Crystal record: Hf2TaV3C4 (P-3m1)

Hf2TaV3C4 was derived from Ti2TaV3C4 (P-3m1; itself made from Ti3C2 by substitution) by replacing Ti by Hf.

How was it computed?
Our DFT code relaxed the cell in r2SCAN, with our DFT code's soft PAW datasets, plane waves to 500 eV, Gaussian smearing of 0.1 eV. A copy was also relaxed with the hybrid HSE06 (our DFT code).

Computing times, on virtual CPUs of a shared AMD EPYC server
Method | k-points | One run
r2SCAN (our DFT code) | 12×12×2 | 95 s on 1 CPU
r2SCAN (VASP) | 12×12×2 | not given
mBEEF (VASP) | 12×12×2 | not given
r2SCAN (our DFT code, second run) | 12×12×2 | 66 s on 1 CPU
HSE06 (our DFT code) | 11×11×2 | 79 s on 8 CPUs
PBEsol+DMFT (w2dynamics) | 14×14×4 | not given
One run is the wall time to compute the 10-atom cell from scratch, at fixed geometry with those k-points, plus any analysis of its bands, orbitals and charges, which differs between methods. DMFT's k-points and times are for primitive cells, which can have fewer atoms, and one run covers its bands and all the iterations of its loop.

A machine-learned potential finds that this structure, once disturbed, distorts and gains at least 128 meV per atom. r2SCAN tends to overstate a metal's moments. The formation energy's elemental references include diamond-cubic C. HSE06 tends to make a metal's bands too wide and its moments too large, so a GGA is often nearer to measurement. The density of states is a broadened average over interpolated bands, and can be 20% or more from the value at the Fermi level itself. Bulk Hf2TaV3C4 was computed with parallel spins. At its relaxed geometry under PBEsol, the lower of two antiparallel starts ends within 15 meV per magnetic atom, so the true order is left open. That test may not hold for r2SCAN, which finds much larger moments.

Where are the atoms?
The crystal is trigonal (P-3m1). Its primitive cell in POSCAR format:
Hf2TaV3C4
1.0
3.1244 0 0
-1.5622 2.7058 0
0 0 14.9267
C Hf V Ta
4 2 3 1
Direct
0.6667 0.3333 0.9104
0.3333 0.6667 0.4215
0.6667 0.3333 0.5785
0.3333 0.6667 0.0896
0.6667 0.3333 0.3406
0.3333 0.6667 0.6594
0.3333 0.6667 0.8462
0.6667 0.3333 0.1538
0 0 0.5
0 0 0

What is known of its stability?
At 0 K, PBEsol in our DFT code finds it unstable, with imaginary vibration at the zone centre (down to 54i cm⁻¹).

What does the calculation predict?
Formation energy (eV/atom): r2SCAN gives −0.547, HSE06 gives −0.559
Spin moment per atom (μB): r2SCAN gives 0.27, HSE06 gives 0.30
Volume per atom (Å³): r2SCAN gives 12.62, HSE06 gives 12.52
Density of states at E_F (states/eV per atom): r2SCAN gives 0.42, HSE06 gives 0.29

It has no band gap in r2SCAN, and the states at the Fermi level are mainly V d. It has none in HSE06 either. Dynamical mean-field theory (PBEsol+DMFT in w2dynamics; U = 4.9 eV and J = 0.64 eV on V d) describes the paramagnet at 600 K. Such results depend on U and J. The paramagnet is a metal whose quasiparticles are damped, so its mass enhancement is rough. It has a mass enhancement of 1.8 and unscreened d moments of up to 0.7 μB.